Relaxed structures: Ge2Bi2Te5

Biaxial strain was applied to Ge2Bi2Te5 in the (0001) plane. Positive strain is tensile. Indices refer to the conventional cell of the ordered crystal (R3m). The atoms and the rest of the lattice relaxed, so that the only stress is the imposed one.

Ge2Bi2Te5 (R3m), relaxed in rev-vdW-DF2 (Quantum ESPRESSO):
{"group": "R3m", "cell": {"a": 4.284, "c": 54.074}, "sites": [["Bi", "3a", 0, 0, 0.3094], ["Bi", "3a", 0, 0, 0.8982], ["Ge", "3a", 0, 0, 0.0923], ["Ge", "3a", 0, 0, 0.4918], ["Te", "3a", 0, 0, 0.009], ["Te", "3a", 0, 0, 0.1976], ["Te", "3a", 0, 0, 0.3999], ["Te", "3a", 0, 0, 0.6028], ["Te", "3a", 0, 0, 0.799]]}

Ge2Bi2Te5 (R3m), +0.75% biaxial strain in the (0001) plane, relaxed in rev-vdW-DF2 (Quantum ESPRESSO):
{"group": "R3m", "cell": {"a": 4.315, "c": 53.765}, "sites": [["Bi", "3a", 0, 0, 0.1018], ["Bi", "3a", 0, 0, 0.6906], ["Ge", "3a", 0, 0, 0.5082], ["Ge", "3a", 0, 0, 0.9078], ["Te", "3a", 0, 0, 0.2009], ["Te", "3a", 0, 0, 0.3972], ["Te", "3a", 0, 0, 0.6001], ["Te", "3a", 0, 0, 0.8023], ["Te", "3a", 0, 0, 0.9912]]}

Ge2Bi2Te5 (R3m), +1.5% biaxial strain in the (0001) plane, relaxed in rev-vdW-DF2 (Quantum ESPRESSO):
{"group": "R3m", "cell": {"a": 4.347, "c": 53.407}, "sites": [["Bi", "3a", 0, 0, 0.1017], ["Bi", "3a", 0, 0, 0.6906], ["Ge", "3a", 0, 0, 0.5083], ["Ge", "3a", 0, 0, 0.9078], ["Te", "3a", 0, 0, 0.2008], ["Te", "3a", 0, 0, 0.3972], ["Te", "3a", 0, 0, 0.6001], ["Te", "3a", 0, 0, 0.8022], ["Te", "3a", 0, 0, 0.9913]]}

Ge2Bi2Te5 (R3m), +2.25% biaxial strain in the (0001) plane, relaxed in rev-vdW-DF2 (Quantum ESPRESSO):
{"group": "R3m", "cell": {"a": 4.379, "c": 53.06}, "sites": [["Bi", "3a", 0, 0, 0.1017], ["Bi", "3a", 0, 0, 0.6907], ["Ge", "3a", 0, 0, 0.5083], ["Ge", "3a", 0, 0, 0.9079], ["Te", "3a", 0, 0, 0.2008], ["Te", "3a", 0, 0, 0.3972], ["Te", "3a", 0, 0, 0.6001], ["Te", "3a", 0, 0, 0.802], ["Te", "3a", 0, 0, 0.9914]]}

Ge2Bi2Te5 (R3m), +2.25% biaxial strain in the (0001) plane, other dimensions held, relaxed in rev-vdW-DF2 (Quantum ESPRESSO):
{"group": "R3m", "cell": {"a": 4.379, "c": 54.094}, "sites": [["Bi", "3a", 0, 0, 0.1016], ["Bi", "3a", 0, 0, 0.6914], ["Ge", "3a", 0, 0, 0.5081], ["Ge", "3a", 0, 0, 0.9078], ["Te", "3a", 0, 0, 0.2001], ["Te", "3a", 0, 0, 0.3975], ["Te", "3a", 0, 0, 0.5995], ["Te", "3a", 0, 0, 0.8014], ["Te", "3a", 0, 0, 0.9926]]}
